Cubic Gd4ScRu24 from first principles

The starting structure is that of Sc5Re24 (I-43m), with the Sc on one of its sites replaced by Gd, and Re replaced by Ru.

Method
VASP relaxed the atoms and the lattice in PBE+U, with PBE PAW potentials (Sc_sv, Ru_pv, Gd), a 520 eV cutoff, Gaussian smearing of 0.1 eV, U = 6 eV on Gd f and 4×4×4 k-points along the computed cell's own vectors. The spins are collinear and spin–orbit coupling is left out, so no moment has an orbital part. An atom's moment is the part within a sphere round it, so the atoms' moments needn't add up to the cell's. In a test, a search of spin orders like the one below ended with antiparallel spins for three in four known antiferromagnets, and with parallel ones for seven in eight ferromagnets.

Computing times, on virtual CPUs of a shared server
Method | k-points | Work | Runs | Total CPU time
PBE+U (VASP) | 4×4×4 | 1 cell of 29 atoms, relaxed | 5 | 26 h
A total includes any relaxation, mostly from another method's geometry, and further runs for band edges, spin states, other properties or references, whose cells and meshes can differ.

The PBE+U formation energy is against the pure elements, each relaxed by the same method, and has no fitted corrections. In a test on known compounds, such values lay typically 0.05 eV per atom from measured enthalpies, and over 0.18 in one case of ten.

Structure
The crystal is cubic, I-43m (No. 217), with a = 9.721 Å. These and the sites are of the conventional cell, and the computed one has 29 atoms.

Element | Site | Position | Spin moment in PBE+U (μB)
Sc | 2a | 0, 0, 0 | 0.01
Ru | 24g | 0.1444, 0.1444, 0.4749 | −0.02
Ru | 24g | 0.0892, 0.0892, 0.7179 | −0.02
Gd | 8c | 0.1880, 0.1880, 0.1880 | 6.90

Results
Property | Method and value
Net spin moment of the 29-atom cell | PBE+U gives 28.27 μB
Formation energy | PBE+U gives 0.046 eV/atom
Volume | PBE+U gives 15.84 Å³ per atom

In PBE+U the state given has parallel spins, and no gap or one of under 0.1 eV. Its spins started with sizes of 7 μB on Gd. The crystal was first relaxed from a start with parallel spins, and two other patterns of signs were then tried at that geometry. The first state is the one given. The nearest other had antiparallel spins that don't cancel, with a net moment of 14.13 μB for this cell, and lay within 1 meV per atom of Gd of it, above or below. So small a difference leaves the true order open. The relaxation kept the symmetry of the atoms and their starting spins. Any distortions of under 0.02 Å were then averaged out.

As the formation energy is positive, the crystal is unstable against its elements in this method.